Relaxed structures: RbLiBr2

A uniaxial stress strained RbLiBr2 along [100]. Positive strain is tensile. Indices refer to the conventional cell of the ordered crystal (Immm). The atoms and the rest of the lattice relaxed, so that the only stress is the imposed one.

RbLiBr2 (Immm), relaxed in vdW-DF2 (VASP):
{"group": "Immm", "cell": {"a": 4.364, "b": 7.63, "c": 15.801}, "sites": [["Br", "4g", 0, 0.2562, 0], ["Br", "4j", 0, 0.5, 0.3072], ["Li", "4i", 0, 0, 0.1022], ["Rb", "4i", 0, 0, 0.3649]]}

RbLiBr2 (Immm), relaxed in r2SCAN+SOC (our DFT code):
{"group": "Immm", "cell": {"a": 4.303, "b": 7.526, "c": 15.581}, "sites": [["Br", "4g", 0, 0.2568, 0], ["Br", "4j", 0, 0.5, 0.3074], ["Li", "4i", 0, 0, 0.1021], ["Rb", "4i", 0, 0, 0.3653]]}

RbLiBr2 (Immm), -1.5% uniaxial strain along [100], relaxed in r2SCAN (our DFT code):
{"group": "Immm", "cell": {"a": 4.239, "b": 7.539, "c": 15.68}, "sites": [["Br", "4g", 0, 0.2564, 0], ["Br", "4j", 0, 0.5, 0.3074], ["Li", "4i", 0, 0, 0.1014], ["Rb", "4i", 0, 0, 0.3652]]}

RbLiBr2 (Immm), -1.5% uniaxial strain along [100], relaxed in PBEsol (our DFT code):
{"group": "Immm", "cell": {"a": 4.2, "b": 7.453, "c": 15.515}, "sites": [["Br", "4g", 0, 0.2584, 0], ["Br", "4j", 0, 0.5, 0.3069], ["Li", "4i", 0, 0, 0.1015], ["Rb", "4i", 0, 0, 0.365]]}

RbLiBr2 (Immm), -1.5% uniaxial strain along [100], relaxed in vdW-DF2 (VASP):
{"group": "Immm", "cell": {"a": 4.298, "b": 7.642, "c": 15.903}, "sites": [["Br", "4g", 0, 0.2559, 0], ["Br", "4j", 0, 0.5, 0.3071], ["Li", "4i", 0, 0, 0.1016], ["Rb", "4i", 0, 0, 0.3649]]}

RbLiBr2 (Immm), -1.5% uniaxial strain along [100], relaxed in r2SCAN+SOC (our DFT code):
{"group": "Immm", "cell": {"a": 4.239, "b": 7.539, "c": 15.68}, "sites": [["Br", "4g", 0, 0.2565, 0], ["Br", "4j", 0, 0.5, 0.3073], ["Li", "4i", 0, 0, 0.1014], ["Rb", "4i", 0, 0, 0.3652]]}

RbLiBr2 (Immm), -0.75% uniaxial strain along [100], relaxed in r2SCAN (our DFT code):
{"group": "Immm", "cell": {"a": 4.271, "b": 7.532, "c": 15.63}, "sites": [["Br", "4g", 0, 0.2566, 0], ["Br", "4j", 0, 0.5, 0.3074], ["Li", "4i", 0, 0, 0.1017], ["Rb", "4i", 0, 0, 0.3653]]}

RbLiBr2 (Immm), -0.75% uniaxial strain along [100], relaxed in PBEsol (our DFT code):
{"group": "Immm", "cell": {"a": 4.232, "b": 7.446, "c": 15.466}, "sites": [["Br", "4g", 0, 0.2586, 0], ["Br", "4j", 0, 0.5, 0.307], ["Li", "4i", 0, 0, 0.1018], ["Rb", "4i", 0, 0, 0.365]]}

RbLiBr2 (Immm), -0.75% uniaxial strain along [100], relaxed in vdW-DF2 (VASP):
{"group": "Immm", "cell": {"a": 4.331, "b": 7.636, "c": 15.852}, "sites": [["Br", "4g", 0, 0.2561, 0], ["Br", "4j", 0, 0.5, 0.3072], ["Li", "4i", 0, 0, 0.1019], ["Rb", "4i", 0, 0, 0.3649]]}

RbLiBr2 (Immm), -0.75% uniaxial strain along [100], relaxed in r2SCAN+SOC (our DFT code):
{"group": "Immm", "cell": {"a": 4.271, "b": 7.533, "c": 15.63}, "sites": [["Br", "4g", 0, 0.2566, 0], ["Br", "4j", 0, 0.5, 0.3074], ["Li", "4i", 0, 0, 0.1018], ["Rb", "4i", 0, 0, 0.3653]]}

RbLiBr2 (Immm), +0.75% uniaxial strain along [100], relaxed in r2SCAN (our DFT code):
{"group": "Immm", "cell": {"a": 4.335, "b": 7.519, "c": 15.533}, "sites": [["Br", "4g", 0, 0.257, 0], ["Br", "4j", 0, 0.5, 0.3075], ["Li", "4i", 0, 0, 0.1024], ["Rb", "4i", 0, 0, 0.3653]]}

RbLiBr2 (Immm), +0.75% uniaxial strain along [100], relaxed in PBEsol (our DFT code):
{"group": "Immm", "cell": {"a": 4.296, "b": 7.432, "c": 15.369}, "sites": [["Br", "4g", 0, 0.259, 0], ["Br", "4j", 0, 0.5, 0.3072], ["Li", "4i", 0, 0, 0.1025], ["Rb", "4i", 0, 0, 0.365]]}

RbLiBr2 (Immm), +0.75% uniaxial strain along [100], relaxed in vdW-DF2 (VASP):
{"group": "Immm", "cell": {"a": 4.397, "b": 7.623, "c": 15.752}, "sites": [["Br", "4g", 0, 0.2565, 0], ["Br", "4j", 0, 0.5, 0.3073], ["Li", "4i", 0, 0, 0.1024], ["Rb", "4i", 0, 0, 0.3649]]}

RbLiBr2 (Immm), +0.75% uniaxial strain along [100], relaxed in r2SCAN+SOC (our DFT code):
{"group": "Immm", "cell": {"a": 4.336, "b": 7.52, "c": 15.533}, "sites": [["Br", "4g", 0, 0.257, 0], ["Br", "4j", 0, 0.5, 0.3075], ["Li", "4i", 0, 0, 0.1024], ["Rb", "4i", 0, 0, 0.3653]]}

RbLiBr2 (Immm), +1.5% uniaxial strain along [100], relaxed in r2SCAN (our DFT code):
{"group": "Immm", "cell": {"a": 4.368, "b": 7.512, "c": 15.485}, "sites": [["Br", "4g", 0, 0.2572, 0], ["Br", "4j", 0, 0.5, 0.3075], ["Li", "4i", 0, 0, 0.1027], ["Rb", "4i", 0, 0, 0.3653]]}

RbLiBr2 (Immm), +1.5% uniaxial strain along [100], relaxed in PBEsol (our DFT code):
{"group": "Immm", "cell": {"a": 4.328, "b": 7.425, "c": 15.322}, "sites": [["Br", "4g", 0, 0.2592, 0], ["Br", "4j", 0, 0.5, 0.3073], ["Li", "4i", 0, 0, 0.1028], ["Rb", "4i", 0, 0, 0.365]]}

RbLiBr2 (Immm), +1.5% uniaxial strain along [100], relaxed in vdW-DF2 (VASP):
{"group": "Immm", "cell": {"a": 4.429, "b": 7.616, "c": 15.703}, "sites": [["Br", "4g", 0, 0.2567, 0], ["Br", "4j", 0, 0.5, 0.3073], ["Li", "4i", 0, 0, 0.1027], ["Rb", "4i", 0, 0, 0.3649]]}

RbLiBr2 (Immm), +1.5% uniaxial strain along [100], relaxed in r2SCAN+SOC (our DFT code):
{"group": "Immm", "cell": {"a": 4.368, "b": 7.513, "c": 15.485}, "sites": [["Br", "4g", 0, 0.2572, 0], ["Br", "4j", 0, 0.5, 0.3075], ["Li", "4i", 0, 0, 0.1027], ["Rb", "4i", 0, 0, 0.3653]]}

RbLiBr2 (Immm), +1.5% uniaxial strain along [100], other dimensions held, relaxed in r2SCAN (our DFT code):
{"group": "Immm", "cell": {"a": 4.368, "b": 7.526, "c": 15.581}, "sites": [["Br", "4g", 0, 0.257, 0], ["Br", "4j", 0, 0.5, 0.3077], ["Li", "4i", 0, 0, 0.1024], ["Rb", "4i", 0, 0, 0.3652]]}

RbLiBr2 (Immm), +1.5% uniaxial strain along [100], other dimensions held, relaxed in PBEsol (our DFT code):
{"group": "Immm", "cell": {"a": 4.328, "b": 7.439, "c": 15.417}, "sites": [["Br", "4g", 0, 0.259, 0], ["Br", "4j", 0, 0.5, 0.3075], ["Li", "4i", 0, 0, 0.1025], ["Rb", "4i", 0, 0, 0.365]]}

RbLiBr2 (Immm), +1.5% uniaxial strain along [100], other dimensions held, relaxed in vdW-DF2 (VASP):
{"group": "Immm", "cell": {"a": 4.429, "b": 7.63, "c": 15.8}, "sites": [["Br", "4g", 0, 0.2566, 0], ["Br", "4j", 0, 0.5, 0.3075], ["Li", "4i", 0, 0, 0.1024], ["Rb", "4i", 0, 0, 0.3648]]}

RbLiBr2 (Immm), +1.5% uniaxial strain along [100], other dimensions held, relaxed in r2SCAN+SOC (our DFT code):
{"group": "Immm", "cell": {"a": 4.368, "b": 7.526, "c": 15.581}, "sites": [["Br", "4g", 0, 0.257, 0], ["Br", "4j", 0, 0.5, 0.3077], ["Li", "4i", 0, 0, 0.1024], ["Rb", "4i", 0, 0, 0.3652]]}
